Relaxed structures from a DFT study of InAs (F-43m) with Te on 1.56% of the As sites (2.8×10²⁰ cm⁻³); periodic array of neutral dopants, at the undoped r2SCAN+rVV10 lattice

They can include metastable forms, forms that only their symmetry keeps from distorting, and reference structures, such as a clean host or a free molecule. Many lattices were held, and may come from another functional.

A doped cell (63 As, 64 In and 1 Te atoms), relaxed in r2SCAN on the undoped crystal's lattice:
128
Lattice="0 12.1647 12.1647 12.1647 0 12.1647 12.1647 12.1647 0" pbc="T T T"
In 3.036 3.036 0.024
In 6.083 6.083 0.001
In 9.122 9.122 0.001
In 12.17 12.17 0.024
As 1.521 1.521 1.537
As 4.564 4.564 1.522
As 7.603 7.603 1.521
As 10.642 10.642 1.522
In 6.079 3.043 3.045
In 3.043 6.079 3.045
In 9.122 6.083 3.04
In 6.083 9.122 3.04
In 12.163 9.127 3.045
In 9.127 12.163 3.045
In 15.211 12.16 3.048
In 12.16 15.211 3.048
As 4.561 1.522 4.562
As 1.522 4.561 4.562
As 7.602 4.564 4.559
As 4.564 7.602 4.559
As 10.642 7.604 4.559
As 7.604 10.642 4.559
As 13.684 10.645 4.562
As 10.645 13.684 4.562
In 9.099 3.036 6.087
In 6.079 6.079 6.081
In 12.17 6.107 6.087
In 3.036 9.099 6.087
In 9.127 9.127 6.081
In 15.211 9.131 6.078
In 6.107 12.17 6.087
In 12.166 12.166 6.084
In 18.24 12.16 6.078
In 9.131 15.211 6.078
In 15.204 15.204 6.084
In 12.16 18.24 6.078
As 7.587 1.521 7.603
As 4.561 4.561 7.601
As 10.615 4.591 7.583
As 1.521 7.587 7.603
As 7.603 7.603 7.592
As 13.685 7.619 7.603
As 4.591 10.615 7.583
As 10.645 10.645 7.601
As 16.726 10.645 7.605
As 7.619 13.685 7.603
As 13.685 13.685 7.603
As 10.645 16.726 7.605
In 9.106 6.1 9.13
In 15.201 6.107 9.119
In 6.1 9.106 9.13
In 12.16 9.131 9.128
In 18.243 9.127 9.125
In 9.131 12.16 9.128
In 15.204 12.166 9.122
In 21.264 12.17 9.119
In 6.107 15.201 9.119
In 12.166 15.204 9.122
In 18.24 15.211 9.128
In 9.127 18.243 9.125
In 15.211 18.24 9.128
In 12.17 21.264 9.119
In 12.025 3.181 9.263
In 3.181 12.025 9.263
As 7.602 4.562 10.645
As 4.562 7.602 10.645
As 10.644 7.604 10.645
As 16.729 7.604 10.647
As 7.604 10.644 10.645
As 13.687 10.645 10.643
As 19.767 10.642 10.647
As 10.645 13.687 10.643
As 16.726 13.684 10.643
As 7.604 16.729 10.647
As 13.684 16.726 10.643
As 10.642 19.767 10.647
As 10.615 1.5 10.673
As 13.706 4.591 10.673
As 1.5 10.615 10.673
As 4.591 13.706 10.673
In 6.083 6.083 12.166
In 12.159 6.1 12.183
In 9.122 9.122 12.166
In 15.207 9.127 12.161
In 6.1 12.159 12.183
In 12.16 12.16 12.157
In 18.243 12.163 12.161
In 9.127 15.207 12.161
In 15.211 15.211 12.157
In 21.27 15.212 12.182
In 12.163 18.243 12.161
In 15.212 21.27 12.182
As 10.644 4.562 13.686
As 7.603 7.603 13.685
As 13.696 7.603 13.685
As 4.562 10.644 13.686
As 10.644 10.644 13.684
As 16.729 10.642 13.684
As 7.603 13.696 13.685
As 13.685 13.685 13.669
As 19.768 13.674 13.685
As 10.642 16.729 13.684
As 16.727 16.727 13.684
As 13.674 19.768 13.685
In 9.122 6.083 15.205
In 6.083 9.122 15.205
In 12.159 9.106 15.188
In 9.106 12.159 15.188
In 15.201 12.17 15.181
In 12.17 15.201 15.181
In 18.265 15.212 15.188
In 15.212 18.265 15.188
As 10.644 7.602 16.726
As 7.602 10.644 16.726
As 13.706 10.615 16.697
As 10.615 13.706 16.697
As 16.756 13.665 16.697
As 19.769 16.727 16.726
As 13.665 16.756 16.697
As 16.727 19.769 16.726
In 12.025 12.025 18.107
In 15.346 15.346 18.107
In 18.265 18.265 18.241
In 21.27 21.27 18.241
As 10.615 10.615 19.788
Te 13.685 13.685 19.768
As 16.756 16.756 19.788
As 19.768 19.768 19.779
